Relaxed structures from a DFT study of Ag on Zr's site in ZrO2 (Pca21)

They can include metastable forms and reference structures, such as a clean host or a free molecule. Learned potentials proposed many of the starting structures, and made any amorphous part.

A periodic cell (64 O and 32 Zr atoms), relaxed in r2SCAN:
96
Lattice="10.5722 0 0 5.2861 -10.1442 0 5.2861 0 -10.1948" pbc="T T T"
O 14.644 -9.959 -8.914
O 19.93 -9.959 -8.914
O 12.001 -5.258 -8.915
O 17.287 -5.258 -8.915
O 9.358 -4.887 -8.915
O 14.644 -4.887 -8.915
O 6.715 -0.185 -8.915
O 12.001 -0.185 -8.915
O 11.282 -7.953 -8.37
O 16.568 -7.953 -8.37
O 8.639 -7.263 -8.369
O 13.925 -7.263 -8.369
O 5.995 -2.881 -8.37
O 11.282 -2.881 -8.37
O 8.639 -2.191 -8.369
O 13.925 -2.191 -8.369
Zr 13.054 -8.96 -7.648
Zr 18.34 -8.96 -7.648
Zr 10.412 -6.255 -7.648
Zr 15.698 -6.255 -7.648
Zr 7.768 -3.888 -7.648
Zr 13.054 -3.888 -7.648
Zr 5.126 -1.183 -7.648
Zr 10.412 -1.183 -7.648
O 9.143 -9.958 -6.366
O 14.429 -9.958 -6.366
O 6.5 -5.258 -6.365
O 11.786 -5.258 -6.365
O 9.143 -4.886 -6.366
O 14.429 -4.886 -6.366
O 6.5 -0.186 -6.366
O 11.787 -0.186 -6.366
O 7.22 -7.954 -5.821
O 12.506 -7.954 -5.821
O 9.863 -7.262 -5.822
O 15.149 -7.262 -5.822
O 7.22 -2.882 -5.82
O 12.506 -2.882 -5.82
O 4.577 -2.19 -5.822
O 9.863 -2.19 -5.822
Zr 10.732 -8.96 -5.098
Zr 16.019 -8.96 -5.098
Zr 8.09 -6.257 -5.098
Zr 13.377 -6.257 -5.098
Zr 5.446 -3.888 -5.099
Zr 10.732 -3.888 -5.098
Zr 8.09 -1.185 -5.098
Zr 13.377 -1.185 -5.098
O 9.358 -9.959 -3.817
O 14.644 -9.959 -3.817
O 6.715 -5.257 -3.818
O 12.001 -5.257 -3.818
O 9.358 -4.887 -3.817
O 14.644 -4.887 -3.817
O 6.715 -0.186 -3.818
O 12.001 -0.186 -3.818
O 5.995 -7.953 -3.273
O 11.282 -7.953 -3.273
O 8.639 -7.263 -3.272
O 13.925 -7.263 -3.272
O 5.995 -2.881 -3.273
O 11.282 -2.881 -3.273
O 3.353 -2.191 -3.272
O 8.639 -2.191 -3.272
Zr 7.768 -8.96 -2.55
Zr 13.054 -8.96 -2.55
Zr 5.126 -6.255 -2.55
Zr 10.412 -6.255 -2.55
Zr 7.768 -3.888 -2.55
Zr 13.054 -3.888 -2.55
Zr 5.126 -1.183 -2.55
Zr 10.412 -1.183 -2.55
O 9.143 -9.959 -1.268
O 14.429 -9.958 -1.268
O 6.5 -5.258 -1.268
O 11.787 -5.258 -1.268
O 3.857 -4.886 -1.268
O 9.143 -4.886 -1.268
O 1.214 -0.186 -1.268
O 6.5 -0.186 -1.268
O 7.22 -7.954 -0.723
O 12.506 -7.954 -0.723
O 4.577 -7.262 -0.725
O 9.863 -7.262 -0.725
O 1.934 -2.882 -0.723
O 7.22 -2.882 -0.723
O 4.577 -2.19 -0.724
O 9.863 -2.19 -0.724
Zr 5.446 -8.96 -0.001
Zr 10.732 -8.96 -0.001
Zr 8.091 -6.257 -0.001
Zr 13.377 -6.257 -0.001
Zr 5.446 -3.888 -0.001
Zr 10.732 -3.888 -0.001
Zr 2.804 -1.185 -0.001
Zr 8.091 -1.185 -0.001

A periodic cell (1 Ag, 64 O and 31 Zr atoms, charge -3), relaxed in r2SCAN:
96
Lattice="10.5722 0 0 5.2861 -10.1442 0 5.2861 0 -10.1948" pbc="T T T"
Ag 10.732 -8.855 -10.155
Zr 16.027 -3.894 -10.189
O 14.621 -9.96 -8.942
O 19.789 -10.036 -8.864
O 11.964 -5.302 -8.919
O 17.257 -5.28 -8.911
O 9.327 -4.871 -8.934
O 14.626 -4.895 -8.919
O 11.932 -0.221 -8.946
O 6.766 -0.313 -8.811
O 16.555 -7.983 -8.352
O 13.905 -7.287 -8.396
O 11.284 -2.909 -8.361
O 13.927 -2.254 -8.365
O 8.662 -2.224 -8.357
O 8.621 -7.239 -8.343
O 5.974 -2.916 -8.337
O 11.27 -8.004 -7.889
Zr 18.354 -8.993 -7.705
Zr 15.686 -6.269 -7.672
Zr 7.752 -3.897 -7.668
Zr 13.047 -3.918 -7.655
Zr 10.391 -1.193 -7.688
Zr 5.119 -1.145 -7.691
Zr 13.018 -8.99 -7.643
Zr 10.384 -6.272 -7.62
O 14.45 -9.975 -6.395
O 9.169 -9.934 -6.358
O 6.492 -5.272 -6.37
O 9.139 -4.881 -6.367
O 14.437 -4.89 -6.378
O 11.816 -0.21 -6.416
O 11.794 -5.275 -6.349
O 6.509 -0.23 -6.32
O 7.248 -7.968 -5.841
O 15.162 -7.258 -5.845
O 7.237 -2.898 -5.813
O 12.521 -2.897 -5.804
O 4.582 -2.186 -5.822
O 9.883 -2.188 -5.827
O 9.882 -7.2 -5.716
O 12.607 -8.036 -5.641
Zr 16.04 -8.972 -5.151
Zr 10.758 -8.94 -5.12
Zr 8.083 -6.271 -5.085
Zr 13.392 -6.261 -5.085
Zr 5.45 -3.882 -5.111
Zr 10.735 -3.881 -5.089
Zr 8.101 -1.184 -5.099
Zr 13.393 -1.175 -5.118
O 14.657 -9.936 -3.858
O 11.982 -0.169 -3.89
O 9.363 -9.956 -3.836
O 12.001 -5.255 -3.814
O 6.738 -5.221 -3.826
O 9.364 -4.874 -3.818
O 14.648 -4.882 -3.834
O 6.72 -0.197 -3.803
O 6.003 -7.921 -3.361
O 8.652 -7.256 -3.285
O 13.916 -7.239 -3.262
O 5.984 -2.864 -3.28
O 11.264 -2.873 -3.257
O 3.342 -2.17 -3.272
O 8.646 -2.204 -3.312
O 11.26 -7.972 -3.23
Zr 7.735 -8.963 -2.554
Zr 13.064 -8.965 -2.553
Zr 10.408 -6.26 -2.558
Zr 7.771 -3.869 -2.554
Zr 5.128 -1.155 -2.554
Zr 5.122 -6.268 -2.527
Zr 13.04 -3.864 -2.549
Zr 10.418 -1.132 -2.513
O 14.298 -10.117 -1.388
O 1.389 -0.36 -1.388
O 9.183 -9.896 -1.284
O 11.806 -5.266 -1.281
O 6.499 -5.202 -1.284
O 9.148 -4.872 -1.282
O 3.864 -4.752 -1.293
O 6.463 -0.173 -1.273
O 7.337 -7.842 -0.893
O 4.51 -7.062 -0.801
O 12.529 -7.984 -0.696
O 9.932 -7.201 -0.693
O 1.95 -2.929 -0.664
O 7.209 -2.87 -0.73
O 9.878 -2.211 -0.709
O 4.581 -2.145 -0.71
Zr 10.721 -8.951 -0.021
Zr 8.077 -6.259 -0.029
Zr 13.412 -6.251 -0.034
Zr 5.423 -3.878 -0.018
Zr 8.088 -1.17 -0.001
Zr 2.778 -1.142 -0.026

A periodic cell (1 Ag, 64 O and 31 Zr atoms, charge -1), relaxed in r2SCAN:
96
Lattice="10.5722 0 0 5.2861 -10.1442 0 5.2861 0 -10.1948" pbc="T T T"
Zr 18.664 -6.282 -10.175
Ag 10.834 -8.81 -10.022
O 14.639 -9.961 -8.953
O 19.917 -9.891 -9.016
O 11.995 -0.185 -8.957
O 6.682 -0.085 -8.987
O 11.977 -5.289 -8.892
O 17.27 -5.266 -8.903
O 14.623 -4.867 -8.916
O 9.329 -4.84 -8.913
O 16.561 -7.949 -8.375
O 13.91 -7.245 -8.361
O 5.997 -2.858 -8.38
O 11.281 -2.888 -8.392
O 8.606 -2.148 -8.355
O 13.92 -2.141 -8.36
O 8.639 -7.222 -8.319
Zr 18.341 -8.95 -7.697
O 11.287 -7.968 -7.749
Zr 7.766 -3.878 -7.654
Zr 10.414 -1.18 -7.686
Zr 5.13 -1.133 -7.72
Zr 13.08 -8.935 -7.604
Zr 10.385 -6.22 -7.563
Zr 15.698 -6.243 -7.646
Zr 13.051 -3.874 -7.645
O 14.48 -9.96 -6.4
O 9.181 -9.93 -6.432
O 6.496 -5.251 -6.363
O 14.436 -4.87 -6.366
O 6.56 -0.25 -6.406
O 11.82 -0.188 -6.427
O 11.809 -5.248 -6.327
O 9.136 -4.874 -6.346
O 4.598 -2.171 -5.857
O 9.889 -2.195 -5.855
O 7.248 -7.96 -5.839
O 15.181 -7.244 -5.826
O 7.236 -2.904 -5.808
O 12.512 -2.874 -5.83
O 9.877 -7.183 -5.651
O 12.656 -8.053 -5.593
Zr 10.782 -8.939 -5.17
Zr 13.406 -1.169 -5.154
Zr 16.038 -8.975 -5.144
Zr 8.074 -6.264 -5.063
Zr 13.408 -6.249 -5.057
Zr 5.449 -3.868 -5.103
Zr 10.739 -3.872 -5.061
Zr 8.116 -1.192 -5.125
O 14.651 -9.954 -3.878
O 9.355 -9.946 -3.877
O 6.704 -0.216 -3.853
O 11.995 -0.181 -3.91
O 6.712 -5.256 -3.802
O 12.017 -5.261 -3.797
O 9.362 -4.897 -3.804
O 14.666 -4.899 -3.809
O 5.998 -7.977 -3.298
O 6 -2.884 -3.275
O 3.36 -2.202 -3.318
O 8.663 -2.23 -3.332
O 11.246 -7.989 -3.244
O 8.589 -7.253 -3.193
O 13.94 -7.246 -3.214
O 11.293 -2.896 -3.247
Zr 7.739 -9.028 -2.571
Zr 13.056 -8.982 -2.593
Zr 10.401 -6.283 -2.556
Zr 7.781 -3.881 -2.559
Zr 5.127 -1.167 -2.601
Zr 5.154 -6.294 -2.539
Zr 13.067 -3.889 -2.534
Zr 10.417 -1.149 -2.538
O 14.309 -10.113 -1.42
O 1.407 -0.407 -1.419
O 9.194 -9.935 -1.304
O 6.519 -5.269 -1.258
O 11.786 -5.299 -1.264
O 3.876 -4.948 -1.267
O 9.149 -4.883 -1.265
O 6.469 -0.201 -1.297
O 4.565 -2.217 -0.767
O 7.201 -7.989 -0.696
O 12.518 -7.98 -0.713
O 9.834 -7.258 -0.7
O 4.601 -7.248 -0.663
O 1.983 -2.969 -0.674
O 7.218 -2.896 -0.734
O 9.88 -2.215 -0.725
Zr 2.817 -1.176 -0.063
Zr 8.088 -1.178 -0.056
Zr 10.736 -8.97 -0.035
Zr 8.09 -6.234 -0.001
Zr 5.439 -3.908 -0.011
Zr 10.749 -3.898 -0.015

A periodic cell (1 Ag, 64 O and 31 Zr atoms, charge -1, atomic moments summing to 1.9 μB), relaxed in r2SCAN:
96
Lattice="10.5722 0 0 5.2861 -10.1442 0 5.2861 0 -10.1948" pbc="T T T"
Ag 10.836 -8.849 -10.017
O 14.644 -9.961 -8.934
O 19.89 -9.967 -8.935
O 11.981 -5.282 -8.911
O 17.275 -5.27 -8.91
O 9.339 -4.854 -8.914
O 14.631 -4.877 -8.914
O 6.737 -0.215 -8.886
O 11.986 -0.196 -8.936
O 16.57 -7.961 -8.366
O 13.926 -7.267 -8.381
O 5.988 -2.89 -8.358
O 11.284 -2.895 -8.374
O 8.63 -2.179 -8.359
O 8.64 -7.236 -8.341
O 13.923 -2.183 -8.348
O 11.286 -7.969 -8.081
Zr 18.351 -8.966 -7.682
Zr 15.7 -6.254 -7.655
Zr 7.757 -3.884 -7.654
Zr 5.127 -1.166 -7.673
Zr 10.415 -1.189 -7.672
Zr 13.089 -8.974 -7.634
Zr 10.384 -6.205 -7.616
Zr 13.052 -3.888 -7.648
O 14.459 -9.967 -6.381
O 9.166 -9.946 -6.384
O 6.499 -5.265 -6.364
O 11.794 -5.248 -6.351
O 9.14 -4.88 -6.358
O 14.435 -4.884 -6.366
O 6.528 -0.212 -6.361
O 11.811 -0.195 -6.398
O 7.241 -7.963 -5.832
O 12.549 -7.976 -5.775
O 15.157 -7.266 -5.837
O 9.877 -7.233 -5.764
O 7.233 -2.896 -5.812
O 12.518 -2.885 -5.815
O 4.592 -2.184 -5.82
O 9.882 -2.192 -5.837
Zr 10.751 -8.958 -5.116
Zr 16.039 -8.971 -5.127
Zr 8.089 -6.268 -5.082
Zr 13.395 -6.251 -5.085
Zr 5.454 -3.888 -5.096
Zr 10.739 -3.873 -5.073
Zr 8.108 -1.194 -5.102
Zr 13.394 -1.18 -5.117
O 14.655 -9.953 -3.853
O 11.996 -0.186 -3.862
O 9.36 -9.958 -3.838
O 6.728 -5.25 -3.816
O 12.013 -5.258 -3.814
O 9.368 -4.894 -3.815
O 14.659 -4.895 -3.813
O 6.721 -0.196 -3.823
O 6.006 -7.954 -3.312
O 11.275 -7.967 -3.27
O 13.931 -7.264 -3.271
O 6 -2.881 -3.272
O 11.285 -2.885 -3.252
O 3.354 -2.189 -3.277
O 8.656 -2.212 -3.306
O 8.634 -7.263 -3.249
Zr 7.746 -8.99 -2.551
Zr 13.07 -8.977 -2.554
Zr 10.416 -6.269 -2.558
Zr 7.78 -3.884 -2.556
Zr 5.132 -1.174 -2.567
Zr 5.141 -6.289 -2.532
Zr 13.06 -3.888 -2.545
Zr 10.418 -1.148 -2.523
O 14.334 -10.084 -1.369
O 9.179 -9.938 -1.284
O 11.8 -5.278 -1.273
O 6.518 -5.245 -1.275
O 3.87 -4.878 -1.268
O 9.157 -4.881 -1.274
O 1.333 -0.299 -1.337
O 6.475 -0.19 -1.276
O 7.267 -7.925 -0.766
O 12.517 -7.974 -0.713
O 4.574 -7.191 -0.719
O 9.877 -7.244 -0.713
O 1.961 -2.927 -0.692
O 7.221 -2.888 -0.727
O 4.579 -2.191 -0.734
O 9.876 -2.215 -0.716
Zr 10.734 -8.962 -0.019
Zr 13.394 -6.273 -0.001
Zr 8.096 -6.24 -0.01
Zr 5.448 -3.893 -0.017
Zr 10.747 -3.899 -0.008
Zr 2.806 -1.172 -0.039
Zr 8.097 -1.177 -0.022

A periodic cell (1 Ag, 64 O and 31 Zr atoms, charge +1), relaxed in r2SCAN:
96
Lattice="10.5722 0 0 5.2861 -10.1442 0 5.2861 0 -10.1948" pbc="T T T"
Zr 18.641 -6.293 -10.154
Zr 13.393 -6.188 -10.174
Ag 10.918 -8.882 -9.981
O 19.979 -9.918 -8.997
O 14.659 -9.957 -8.924
O 11.969 -5.266 -8.889
O 17.27 -5.253 -8.904
O 14.616 -4.856 -8.908
O 9.329 -4.835 -8.894
O 12.024 -0.156 -8.917
O 6.721 -0.143 -8.928
O 16.566 -7.927 -8.38
O 13.92 -7.24 -8.366
O 5.988 -2.864 -8.38
O 11.276 -2.867 -8.395
O 8.599 -2.139 -8.366
O 8.64 -7.226 -8.331
O 13.912 -2.128 -8.345
O 11.259 -7.976 -8.141
Zr 5.119 -1.182 -7.652
Zr 10.428 -1.177 -7.651
Zr 13.133 -8.946 -7.62
Zr 18.331 -8.925 -7.646
Zr 10.37 -6.164 -7.595
Zr 15.693 -6.239 -7.636
Zr 7.749 -3.87 -7.642
Zr 13.037 -3.852 -7.63
O 9.151 -9.941 -6.405
O 14.451 -9.948 -6.368
O 6.49 -5.25 -6.356
O 14.42 -4.866 -6.355
O 6.532 -0.193 -6.393
O 11.791 -0.174 -6.365
O 11.778 -5.22 -6.342
O 9.127 -4.87 -6.348
O 12.492 -7.926 -5.854
O 9.859 -2.187 -5.851
O 7.213 -7.949 -5.819
O 15.132 -7.267 -5.829
O 9.85 -7.237 -5.782
O 7.206 -2.884 -5.821
O 12.493 -2.86 -5.823
O 4.577 -2.171 -5.821
Zr 10.726 -8.956 -5.124
Zr 16.017 -8.958 -5.092
Zr 8.074 -6.255 -5.079
Zr 13.383 -6.227 -5.079
Zr 5.438 -3.875 -5.085
Zr 10.72 -3.854 -5.057
Zr 8.09 -1.19 -5.109
Zr 13.375 -1.173 -5.111
O 14.632 -9.961 -3.851
O 9.335 -9.943 -3.841
O 6.697 -5.264 -3.805
O 12.002 -5.255 -3.805
O 9.351 -4.903 -3.81
O 14.642 -4.893 -3.798
O 6.695 -0.193 -3.838
O 11.988 -0.204 -3.807
O 5.998 -7.967 -3.267
O 11.261 -7.953 -3.299
O 13.933 -7.275 -3.274
O 5.994 -2.884 -3.269
O 3.344 -2.198 -3.288
O 8.648 -2.227 -3.324
O 8.6 -7.256 -3.23
O 11.279 -2.891 -3.245
Zr 7.754 -8.982 -2.554
Zr 13.043 -8.977 -2.559
Zr 10.407 -6.265 -2.555
Zr 7.766 -3.889 -2.553
Zr 5.112 -1.182 -2.575
Zr 5.14 -6.289 -2.546
Zr 13.051 -3.897 -2.541
Zr 10.367 -1.163 -2.529
O 14.294 -10.089 -1.378
O 9.127 -9.975 -1.282
O 6.518 -5.281 -1.259
O 11.778 -5.275 -1.26
O 9.153 -4.874 -1.265
O 1.212 -0.187 -1.27
O 6.432 -0.188 -1.268
O 3.861 -4.983 -1.241
O 4.551 -2.232 -0.752
O 12.493 -7.955 -0.731
O 9.803 -7.278 -0.732
O 1.935 -2.892 -0.727
O 7.21 -2.892 -0.731
O 9.854 -2.212 -0.725
O 7.244 -7.989 -0.631
O 4.639 -7.292 -0.639
Zr 10.726 -8.96 -0.009
Zr 5.445 -3.904 -0.012
Zr 10.731 -3.889 -0.018
Zr 2.824 -1.201 -0.031
Zr 8.074 -1.176 -0.038

A periodic cell (1 Ag, 64 O and 31 Zr atoms, charge -2, atomic moments summing to 0.9 μB), relaxed in r2SCAN:
96
Lattice="10.5722 0 0 5.2861 -10.1442 0 5.2861 0 -10.1948" pbc="T T T"
Ag 10.809 -8.809 -10.056
O 14.638 -9.964 -8.952
O 19.855 -9.961 -8.952
O 11.967 -0.206 -8.954
O 11.97 -5.306 -8.902
O 17.266 -5.274 -8.907
O 9.328 -4.851 -8.923
O 14.627 -4.882 -8.916
O 6.722 -0.186 -8.912
O 16.561 -7.966 -8.366
O 13.902 -7.269 -8.371
O 5.99 -2.882 -8.363
O 11.283 -2.904 -8.377
O 8.631 -2.18 -8.354
O 13.926 -2.195 -8.358
O 8.638 -7.231 -8.332
O 11.266 -8.002 -7.755
Zr 18.351 -8.975 -7.707
Zr 15.694 -6.256 -7.658
Zr 7.759 -3.888 -7.661
Zr 13.053 -3.898 -7.651
Zr 10.408 -1.19 -7.689
Zr 5.128 -1.135 -7.712
Zr 13.058 -8.973 -7.62
Zr 10.383 -6.24 -7.579
O 14.474 -9.969 -6.401
O 9.181 -9.933 -6.403
O 6.496 -5.262 -6.367
O 9.14 -4.879 -6.358
O 14.44 -4.88 -6.372
O 6.548 -0.254 -6.367
O 11.824 -0.199 -6.426
O 11.808 -5.263 -6.334
O 7.256 -7.964 -5.839
O 15.179 -7.249 -5.832
O 7.243 -2.908 -5.805
O 12.52 -2.885 -5.82
O 4.597 -2.179 -5.84
O 9.89 -2.194 -5.843
O 9.882 -7.182 -5.661
O 12.649 -8.054 -5.601
Zr 16.046 -8.974 -5.15
Zr 10.781 -8.938 -5.159
Zr 8.077 -6.265 -5.069
Zr 13.407 -6.254 -5.067
Zr 5.453 -3.876 -5.105
Zr 10.742 -3.877 -5.072
Zr 8.114 -1.192 -5.115
Zr 13.406 -1.171 -5.138
O 9.363 -9.945 -3.864
O 14.656 -9.945 -3.873
O 11.993 -0.175 -3.904
O 12.014 -5.257 -3.805
O 6.724 -5.24 -3.811
O 9.364 -4.883 -3.811
O 14.661 -4.892 -3.82
O 6.712 -0.21 -3.833
O 5.999 -7.953 -3.327
O 5.995 -2.875 -3.275
O 11.283 -2.884 -3.254
O 3.355 -2.187 -3.3
O 8.657 -2.216 -3.32
O 11.253 -7.982 -3.238
O 8.614 -7.245 -3.221
O 13.928 -7.24 -3.229
Zr 7.739 -8.996 -2.564
Zr 13.06 -8.975 -2.581
Zr 10.407 -6.273 -2.56
Zr 7.779 -3.876 -2.557
Zr 5.128 -1.159 -2.584
Zr 5.138 -6.286 -2.527
Zr 13.058 -3.876 -2.542
Zr 10.421 -1.139 -2.53
O 14.311 -10.109 -1.408
O 1.399 -0.383 -1.407
O 9.193 -9.921 -1.298
O 11.798 -5.282 -1.274
O 6.513 -5.239 -1.268
O 3.871 -4.856 -1.28
O 9.151 -4.88 -1.274
O 6.473 -0.191 -1.289
O 7.271 -7.927 -0.786
O 12.526 -7.982 -0.707
O 4.56 -7.165 -0.725
O 9.886 -7.231 -0.697
O 1.969 -2.949 -0.673
O 7.218 -2.889 -0.729
O 4.575 -2.186 -0.743
O 9.881 -2.214 -0.719
Zr 10.733 -8.962 -0.033
Zr 8.084 -6.253 -0.019
Zr 13.4 -6.265 -0.01
Zr 5.435 -3.893 -0.014
Zr 10.747 -3.901 -0.005
Zr 2.802 -1.159 -0.047
Zr 8.092 -1.174 -0.032

A periodic cell (1 Ag, 64 O and 31 Zr atoms, atomic moments summing to 0.9 μB), relaxed in r2SCAN:
96
Lattice="10.5722 0 0 5.2861 -10.1442 0 5.2861 0 -10.1948" pbc="T T T"
Zr 18.639 -6.278 -10.164
Zr 13.38 -6.215 -10.186
Ag 10.843 -8.838 -9.995
O 19.929 -9.89 -8.987
O 6.686 -0.106 -8.954
O 14.641 -9.958 -8.936
O 11.963 -5.275 -8.893
O 17.261 -5.255 -8.897
O 14.611 -4.862 -8.909
O 9.319 -4.828 -8.902
O 12 -0.17 -8.936
O 16.558 -7.934 -8.376
O 13.907 -7.248 -8.365
O 5.979 -2.856 -8.374
O 11.273 -2.878 -8.394
O 8.593 -2.136 -8.353
O 13.908 -2.131 -8.351
O 8.637 -7.218 -8.324
O 11.271 -7.967 -7.975
Zr 18.325 -8.936 -7.668
Zr 5.117 -1.153 -7.681
Zr 10.414 -1.181 -7.667
Zr 13.119 -8.961 -7.622
Zr 10.355 -6.158 -7.583
Zr 15.687 -6.24 -7.637
Zr 7.743 -3.859 -7.645
Zr 13.039 -3.859 -7.638
O 14.46 -9.954 -6.376
O 9.158 -9.931 -6.408
O 6.484 -5.247 -6.354
O 14.417 -4.866 -6.357
O 6.533 -0.209 -6.393
O 11.798 -0.179 -6.399
O 11.78 -5.228 -6.337
O 9.121 -4.864 -6.344
O 12.542 -7.972 -5.772
O 7.222 -7.949 -5.829
O 15.145 -7.254 -5.824
O 7.214 -2.888 -5.809
O 12.498 -2.864 -5.825
O 4.581 -2.168 -5.836
O 9.869 -2.188 -5.848
O 9.864 -7.214 -5.735
Zr 10.738 -8.952 -5.127
Zr 16.023 -8.965 -5.116
Zr 8.072 -6.263 -5.067
Zr 13.386 -6.231 -5.071
Zr 5.436 -3.869 -5.091
Zr 10.726 -3.856 -5.05
Zr 8.098 -1.19 -5.109
Zr 13.383 -1.169 -5.126
O 14.638 -9.953 -3.856
O 11.985 -0.179 -3.869
O 9.34 -9.949 -3.848
O 6.702 -5.258 -3.801
O 12.005 -5.254 -3.799
O 9.354 -4.9 -3.805
O 14.65 -4.894 -3.801
O 6.701 -0.196 -3.839
O 5.99 -7.97 -3.276
O 11.256 -7.968 -3.272
O 13.929 -7.263 -3.254
O 5.994 -2.88 -3.271
O 3.346 -2.198 -3.296
O 8.654 -2.225 -3.323
O 8.592 -7.261 -3.215
O 11.283 -2.887 -3.241
Zr 7.735 -9.014 -2.551
Zr 13.051 -8.978 -2.564
Zr 10.396 -6.277 -2.551
Zr 7.771 -3.881 -2.553
Zr 5.117 -1.173 -2.581
Zr 5.139 -6.289 -2.539
Zr 13.053 -3.89 -2.53
Zr 10.403 -1.146 -2.523
O 14.318 -10.084 -1.381
O 1.341 -0.331 -1.353
O 9.17 -9.943 -1.284
O 6.509 -5.27 -1.257
O 11.772 -5.288 -1.26
O 3.86 -4.961 -1.252
O 9.143 -4.877 -1.263
O 6.458 -0.194 -1.28
O 4.551 -2.216 -0.758
O 7.193 -7.982 -0.66
O 12.5 -7.964 -0.719
O 9.815 -7.266 -0.712
O 1.962 -2.946 -0.683
O 7.208 -2.887 -0.731
O 9.863 -2.209 -0.719
O 4.599 -7.265 -0.645
Zr 2.802 -1.182 -0.052
Zr 10.728 -8.963 -0.022
Zr 5.436 -3.898 -0.015
Zr 10.734 -3.89 -0.012
Zr 8.082 -1.171 -0.044

A periodic cell (1 Ag, 64 O and 31 Zr atoms, charge -3), relaxed in r2SCAN:
96
Lattice="10.5722 0 0 5.2861 -10.1442 0 5.2861 0 -10.1948" pbc="T T T"
Zr 16.04 -3.907 -10.192
Ag 10.808 -8.808 -10.084
O 11.945 -0.232 -8.952
O 14.636 -9.971 -8.948
O 19.805 -10.045 -8.878
O 11.973 -5.324 -8.917
O 17.272 -5.291 -8.915
O 9.341 -4.883 -8.937
O 14.638 -4.907 -8.921
O 6.78 -0.323 -8.813
O 16.567 -7.991 -8.361
O 13.905 -7.303 -8.403
O 11.295 -2.922 -8.361
O 13.941 -2.265 -8.364
O 8.675 -2.238 -8.366
O 8.639 -7.252 -8.348
O 5.989 -2.925 -8.342
O 11.263 -8.042 -7.813
Zr 18.371 -9.007 -7.715
Zr 15.701 -6.278 -7.677
Zr 7.765 -3.911 -7.671
Zr 13.058 -3.929 -7.66
Zr 5.131 -1.155 -7.697
Zr 10.405 -1.207 -7.694
Zr 13.039 -9.007 -7.635
Zr 10.393 -6.278 -7.612
O 14.468 -9.991 -6.401
O 9.184 -9.945 -6.368
O 6.501 -5.285 -6.374
O 9.155 -4.894 -6.371
O 14.45 -4.9 -6.381
O 11.832 -0.223 -6.423
O 11.81 -5.288 -6.347
O 6.53 -0.254 -6.32
O 7.266 -7.981 -5.851
O 15.175 -7.272 -5.86
O 7.253 -2.915 -5.814
O 12.537 -2.908 -5.808
O 4.597 -2.199 -5.827
O 9.897 -2.202 -5.833
O 9.895 -7.197 -5.701
O 12.639 -8.058 -5.625
Zr 16.057 -8.981 -5.157
Zr 10.778 -8.946 -5.138
Zr 8.091 -6.281 -5.085
Zr 13.41 -6.27 -5.082
Zr 5.467 -3.894 -5.11
Zr 10.75 -3.89 -5.087
Zr 8.114 -1.199 -5.101
Zr 13.41 -1.185 -5.123
O 14.673 -9.946 -3.866
O 11.998 -0.183 -3.896
O 9.38 -9.96 -3.846
O 12.017 -5.263 -3.814
O 6.753 -5.229 -3.824
O 9.377 -4.883 -3.819
O 14.663 -4.891 -3.835
O 6.736 -0.203 -3.805
O 6.017 -7.932 -3.378
O 8.666 -7.263 -3.29
O 13.932 -7.247 -3.267
O 5.998 -2.869 -3.285
O 11.28 -2.883 -3.26
O 3.356 -2.179 -3.278
O 8.661 -2.212 -3.312
O 11.275 -7.98 -3.238
Zr 7.75 -8.974 -2.571
Zr 13.083 -8.971 -2.557
Zr 10.421 -6.273 -2.562
Zr 7.782 -3.873 -2.556
Zr 13.055 -3.872 -2.55
Zr 5.141 -1.16 -2.563
Zr 5.138 -6.284 -2.526
Zr 10.436 -1.136 -2.511
O 14.316 -10.122 -1.395
O 1.395 -0.351 -1.384
O 9.19 -9.907 -1.29
O 11.815 -5.273 -1.285
O 6.506 -5.205 -1.282
O 9.16 -4.878 -1.284
O 3.874 -4.773 -1.292
O 6.474 -0.183 -1.277
O 7.341 -7.826 -0.93
O 4.51 -7.097 -0.817
O 12.534 -7.99 -0.703
O 9.939 -7.212 -0.697
O 1.96 -2.933 -0.673
O 7.222 -2.878 -0.729
O 4.59 -2.157 -0.721
O 9.893 -2.223 -0.711
Zr 10.734 -8.96 -0.027
Zr 8.089 -6.262 -0.037
Zr 13.426 -6.265 -0.037
Zr 5.435 -3.881 -0.018
Zr 2.79 -1.151 -0.032
Zr 8.109 -1.172 -0.009
